Relaxed structures: CdGeAs2

In CdGeAs2, one Ge atom in 8 was replaced by C or Re. All runs used one cell of 32 atoms, in which the atoms and the lattice relaxed.

C substituting for Ge in CdGeAs2 (I-42d), 1 in 8, relaxed in r2SCAN (VASP):
{"group": "I-4", "cell": {"a": 8.424, "c": 22.017}, "sites": [["As", "8g", 0.0086, 0.7043, 0.1986], ["As", "8g", 0.0132, 0.2419, 0.4401], ["As", "8g", 0.0152, 0.7358, 0.6868], ["As", "8g", 0.0178, 0.2261, 0.931], ["C", "2c", 0, 0.5, 0.25], ["Cd", "4e", 0, 0, 0.2503], ["Cd", "4f", 0, 0.5, 0.5099], ["Cd", "8g", 0.2426, 0.2571, 0.1277], ["Ge", "2a", 0, 0, 0], ["Ge", "2b", 0, 0, 0.5], ["Ge", "2d", 0, 0.5, 0.75], ["Ge", "8g", 0.2376, 0.2607, 0.3706]]}

C substituting for Ge in CdGeAs2 (I-42d), 1 in 8, relaxed in PBEsol (GPAW):
{"group": "I-4", "cell": {"a": 8.362, "c": 22.036}, "sites": [["As", "8g", 0.0066, 0.7055, 0.1989], ["As", "8g", 0.0112, 0.2449, 0.4404], ["As", "8g", 0.0128, 0.7381, 0.6867], ["As", "8g", 0.0154, 0.2278, 0.9307], ["C", "2c", 0, 0.5, 0.25], ["Cd", "4e", 0, 0, 0.2502], ["Cd", "4f", 0, 0.5, 0.5104], ["Cd", "8g", 0.2419, 0.2577, 0.1278], ["Ge", "2a", 0, 0, 0], ["Ge", "2b", 0, 0, 0.5], ["Ge", "2d", 0, 0.5, 0.75], ["Ge", "8g", 0.2374, 0.2613, 0.3705]]}

Re substituting for Ge in CdGeAs2 (I-42d), 1 in 8, spin-polarized, relaxed in r2SCAN (VASP):
{"group": "I-4", "cell": {"a": 8.46, "c": 22.623}, "sites": [["As", "8g", 0.0105, 0.2372, 0.9381], ["As", "8g", 0.0129, 0.735, 0.6875], ["As", "8g", 0.0153, 0.2345, 0.437], ["As", "8g", 0.0197, 0.7289, 0.1897], ["Cd", "4e", 0, 0, 0.2505], ["Cd", "4f", 0, 0.5, 0.0017], ["Cd", "8g", 0.2462, 0.2511, 0.1259], ["Ge", "2a", 0, 0, 0], ["Ge", "2b", 0, 0, 0.5], ["Ge", "2d", 0, 0.5, 0.75], ["Ge", "8g", 0.2467, 0.2514, 0.8757], ["Re", "2c", 0, 0.5, 0.25]]}

Re substituting for Ge in CdGeAs2 (I-42d), 1 in 8, spin-polarized, relaxed in PBEsol (GPAW) (doubtful):
{"group": "I-4", "cell": {"a": 8.4, "c": 22.625}, "sites": [["As", "8g", 0.0084, 0.2397, 0.938], ["As", "8g", 0.0116, 0.7374, 0.6877], ["As", "8g", 0.0131, 0.2369, 0.4369], ["As", "8g", 0.0157, 0.7284, 0.1898], ["Cd", "4e", 0, 0, 0.25], ["Cd", "4f", 0, 0.5, 0.0018], ["Cd", "8g", 0.2479, 0.2509, 0.1257], ["Ge", "2a", 0, 0, 0], ["Ge", "2b", 0, 0, 0.5], ["Ge", "2d", 0, 0.5, 0.75], ["Ge", "8g", 0.2468, 0.2505, 0.8754], ["Re", "2c", 0, 0.5, 0.25]]}
